Crystal record: PbGe4Se2Te3 (I4mm)

PbGe4Se2Te3 was derived from SnGe4Se2Te3 (I4mm; itself made from GeTe by substitution) by replacing Sn by Pb.

The geometry is from PBE (VASP, 500 eV cutoff) under symmetry constraints. Single-point runs followed with the hybrid HSE06 (VASP). Values from the machine-learned potential PET-OMat-S follow a separate relaxation.

Computing times, on virtual CPUs of a shared server
Method | k-points | One run
PBE (VASP) | 8×8×8 | 3.3 min on 8 CPUs
HSE06 (VASP) | 4×4×4 | 17 min on 8 CPUs
PET-OMat-S | n/a | under 1 s on 1 CPU
One run is the wall time to compute the 10-atom cell from scratch, at fixed geometry with those k-points, plus any analysis of its bands, orbitals and charges, which differs between methods.

A machine-learned potential finds that this structure, once disturbed, distorts and gains at least 22 meV per atom. Spin-orbit coupling is left out of the properties listed below, though the crystal holds Pb and Te.

The crystal is tetragonal (I4mm). Its primitive cell in JSON:
{"lattice_angstrom": [[0.0, -4.1887, 0.0], [-4.1887, 0.0, 0.0], [2.0943, -2.0943, -16.25]], "species": ["Ge", "Ge", "Ge", "Ge", "Se", "Se", "Pb", "Te", "Te", "Te"], "fractional": [[0.0048, 0.9952, 0.9904], [0.5898, 0.4102, 0.8204], [0.8227, 0.1773, 0.3545], [0.4056, 0.5944, 0.1888], [0.0841, 0.9159, 0.8318], [0.9015, 0.0985, 0.1971], [0.2117, 0.7883, 0.5765], [0.6767, 0.3233, 0.6466], [0.3098, 0.6902, 0.3804], [0.4932, 0.5068, 0.0135]]}

Method | Band gap (eV) | Formation energy (eV/atom) | Volume per atom (Å³)
PBE | 0.04 | −0.151 | 28.51
HSE06 | 0.30 | n/a | n/a
PET-OMat-S | n/a | −0.156 | 28.56

The PBE gap is so narrow that the bands may be crossed or inverted. Local-orbital LDA in the program CP2K disagrees on the volume per atom, giving 26.21 Å³.

At 0 K, PET-OMat-S finds it unstable, with imaginary vibration at the zone centre (down to 102i cm⁻¹).